Relaxed structures from a DFT study of Cr on C's site in C (Fd-3m)

They can include metastable forms and reference structures, such as a clean host or a free molecule. Learned potentials proposed many of the starting structures, and made any amorphous part.

A periodic cell (C127Cr, charge -1, net moment 3 μB), relaxed in DD-RSH-CAM:
128
Lattice="7.1195 -7.1195 0 7.1195 0 7.1195 0 -7.1195 7.1195" pbc="T T T"
C 4.883 -3.991 1.324
C 3.136 -2.251 1.331
C 6.56 -5.676 1.443
C 1.473 -0.646 1.536
C 5.766 -6.661 2.245
C 4.003 -4.896 2.222
C 2.224 -3.126 2.229
C 7.58 -8.506 2.275
C 6.676 -7.57 3.122
C 4.883 -5.794 3.127
C 8.451 -5.791 3.119
C 3.117 -4.009 3.109
C 6.68 -3.989 3.128
C 1.324 -2.258 3.146
C 4.898 -2.225 3.112
C 3.138 -0.443 3.139
C 7.568 -10.235 4.002
C 5.781 -8.454 4.007
C 9.344 -8.461 4.013
C 4.006 -6.67 3.998
C 7.561 -6.678 4.008
C 2.224 -4.888 3.992
C 5.782 -4.894 4.006
C 4.004 -3.115 4.003
C 6.673 -9.345 4.893
C 4.89 -7.564 4.894
C 8.455 -7.566 4.897
C 3.137 -5.787 4.866
C 6.673 -5.786 4.895
C 10.236 -5.785 4.894
C 1.324 -3.972 4.859
C 4.899 -4.006 4.893
C 8.454 -4.006 4.894
C 3.117 -2.221 4.896
C 6.68 -2.241 4.876
C 4.883 -0.436 4.878
C 7.58 -11.963 5.73
C 2.245 -6.643 5.741
C 5.781 -10.231 5.783
C 9.344 -10.224 5.776
C 3.995 -8.451 5.786
C 7.561 -8.454 5.784
C 11.123 -8.454 5.783
C 5.78 -6.675 5.784
C 9.343 -6.675 5.784
C 4.009 -4.891 5.778
C 7.562 -4.897 5.784
C 5.782 -3.119 5.782
C 1.473 -5.584 6.468
C 6.56 -0.555 6.562
C 6.676 -11.117 6.667
C 4.89 -9.343 6.672
C 8.455 -9.34 6.671
C 3.106 -7.558 6.678
C 6.672 -7.565 6.673
C 10.235 -7.564 6.673
C 4.893 -5.784 6.672
C 8.455 -5.785 6.673
C 12.017 -5.787 6.674
C 3.137 -3.979 6.674
C 6.674 -4.008 6.673
C 10.235 -4.007 6.673
C 4.883 -2.239 6.68
C 8.451 -2.231 6.678
C 9.364 -11.975 7.531
C 12.885 -8.476 7.549
Cr 7.696 -13.794 7.562
C 5.766 -11.994 7.576
C 4.006 -10.239 7.567
C 7.561 -10.23 7.559
C 11.125 -10.23 7.557
C 2.245 -8.494 7.594
C 5.78 -8.453 7.562
C 9.343 -8.453 7.562
C 3.998 -6.675 7.562
C 7.561 -6.675 7.562
C 11.125 -6.675 7.562
C 5.78 -4.896 7.562
C 9.343 -4.897 7.563
C 7.561 -3.119 7.565
C 8.451 -11.118 8.446
C 3.106 -5.792 8.445
C 6.673 -9.342 8.451
C 10.235 -9.343 8.451
C 4.893 -7.565 8.453
C 8.454 -7.564 8.451
C 12.017 -7.563 8.451
C 6.672 -5.785 8.452
C 10.235 -5.786 8.451
C 4.89 -4.007 8.452
C 8.454 -4.009 8.453
C 6.676 -2.233 8.457
C 11.114 -12.018 9.338
C 5.782 -10.231 9.342
C 9.34 -10.233 9.339
C 12.9 -10.239 9.341
C 4.009 -8.459 9.346
C 7.562 -8.453 9.34
C 11.123 -8.453 9.339
C 5.78 -6.674 9.341
C 9.343 -6.675 9.34
C 7.561 -4.896 9.341
C 9.365 -13.826 9.383
C 7.548 -11.994 9.363
C 10.229 -11.126 10.231
C 8.454 -9.343 10.231
C 12.013 -9.345 10.232
C 6.673 -7.564 10.229
C 10.236 -7.564 10.23
C 4.89 -5.785 10.23
C 8.455 -5.784 10.227
C 6.673 -4.005 10.232
C 11.125 -13.799 11.127
C 9.339 -12.018 11.124
C 12.9 -12.015 11.117
C 7.56 -10.235 11.122
C 11.119 -10.234 11.122
C 5.782 -8.455 11.118
C 9.34 -8.451 11.12
C 7.561 -6.672 11.117
C 12.013 -11.124 12.011
C 10.229 -9.343 12.013
C 8.452 -7.559 12.005
C 6.676 -5.78 12.003
C 12.885 -13.808 12.88
C 11.123 -12.017 12.904
C 9.34 -10.236 12.905
C 7.548 -8.475 12.881
